Relaxed structures: ZrWC

In ZrWC, every C atom was replaced by N, Si or Ge. Each began in the structure of ZrWC, and the atoms and the lattice relaxed within its symmetry.

ZrWC (P3m1), relaxed in PBE (VASP):
{"group": "P3m1", "cell": {"a": 3.144, "c": 5.081}, "sites": [["C", "1a", 0, 0, 0.9848], ["W", "1c", "2/3", "1/3", 0.7568], ["Zr", "1b", "1/3", "2/3", 0.2584]]}

ZrWC (P3m1), relaxed in SCAN (VASP):
{"group": "P3m1", "cell": {"a": 3.129, "c": 5.05}, "sites": [["C", "1a", 0, 0, 0.9835], ["W", "1c", "2/3", "1/3", 0.7563], ["Zr", "1b", "1/3", "2/3", 0.2602]]}

ZrWN (P3m1), relaxed in SCAN (VASP):
{"group": "P3m1", "cell": {"a": 3.147, "c": 4.846}, "sites": [["N", "1a", 0, 0, 0.9869], ["W", "1c", "2/3", "1/3", 0.7569], ["Zr", "1b", "1/3", "2/3", 0.2562]]}

ZrWSi (P3m1), relaxed in SCAN (VASP):
{"group": "P3m1", "cell": {"a": 3.346, "c": 5.548}, "sites": [["Si", "1a", 0, 0, 0.9775], ["W", "1c", "2/3", "1/3", 0.7035], ["Zr", "1b", "1/3", "2/3", 0.319]]}

ZrWGe (P3m1), relaxed in SCAN (VASP):
{"group": "P3m1", "cell": {"a": 3.352, "c": 5.685}, "sites": [["Ge", "1a", 0, 0, 0.9807], ["W", "1c", "2/3", "1/3", 0.693], ["Zr", "1b", "1/3", "2/3", 0.3264]]}

ZrWN (P3m1), held on the lattice of ZrWC, relaxed in PBE (VASP):
{"group": "P3m1", "cell": {"a": 3.144, "c": 5.081}, "sites": [["N", "1a", 0, 0, 0.9864], ["W", "1c", "2/3", "1/3", 0.7581], ["Zr", "1b", "1/3", "2/3", 0.2555]]}

ZrWN (P3m1), held on the lattice of ZrWC, relaxed in SCAN (VASP):
{"group": "P3m1", "cell": {"a": 3.129, "c": 5.05}, "sites": [["N", "1a", 0, 0, 0.9859], ["W", "1c", "2/3", "1/3", 0.757], ["Zr", "1b", "1/3", "2/3", 0.2571]]}
